Computed properties of Ba2CuAgO3 (Cm)

Ba2CuAgO3 was modelled from Ba2Cu2O3 (C2/m) by replacing 50% of the Cu by Ag in an ordered pattern.

r2SCAN: meta-GGA DFT (our DFT code), gave the structure
HSE06: hybrid DFT (VASP), at the r2SCAN geometry
PBEsol: plane-wave DFT (our DFT code), relaxed for itself

Computing times, on virtual CPUs of a shared AMD EPYC server
Method | k-points | One run
r2SCAN (our DFT code) | 6×6×4 | 1.7 min on 1 CPU
PBEsol (our DFT code) | 6×6×4 | 70 s on 1 CPU
r2SCAN+D4 (our DFT code) | 6×6×4 | 2.6 min on 1 CPU
RS-DDH (VASP) | 3×3×3 | not given
HSE06 (VASP) | 3×3×3 | not given
One run is the wall time to compute the 7-atom cell from scratch, at fixed geometry with those k-points, plus any analysis of its bands, orbitals and charges, which differs between methods. One run of RS-DDH (VASP) leaves out the run for its permittivity.

data_Ba2CuAgO3
_symmetry_space_group_name_H-M 'Cm'
_symmetry_Int_Tables_number 8
_cell_length_a 13.656
_cell_length_b 4.057
_cell_length_c 5.766
_cell_angle_alpha 90
_cell_angle_beta 106.06
_cell_angle_gamma 90
loop_
_atom_site_label
_atom_site_fract_x
_atom_site_fract_y
_atom_site_fract_z
O1 0.0067 0 0.985
O2 0.8242 0 0.4284
O3 0.1674 0 0.587
Ag1 0.9188 0 0.222
Cu1 0.0852 0 0.7761
Ba1 0.6335 0 0.2906
Ba2 0.3643 0 0.711

Ba has 5 O at 2.50 to 2.95 Å.

Property | r2SCAN | HSE06 | PBEsol
Band gap (eV) | 1.89 | 3.19 | 1.58
Formation energy (eV/atom) | −1.740 | n/a | −1.612
Volume per atom (Å³) | 21.93 | n/a | 21.27
Mean static permittivity | 10.4 | n/a | 11.9
Bulk modulus (GPa) | n/a | n/a | 49
Harmonic-mean electron mass (m_e) | 0.836 | n/a | 0.783

In r2SCAN the gap is indirect; the valence edge is mainly O p and Cu d.

At 0 K, r2SCAN finds no imaginary vibration at the zone centre, though the machine-learned potential MACE-MPA-0+D3(BJ) finds a vibration that is very soft or unstable. Its r2SCAN energy of mixing from Ba2Cu2O3 and Ba2Ag2O3 in the C2/m structure is +7 meV/atom.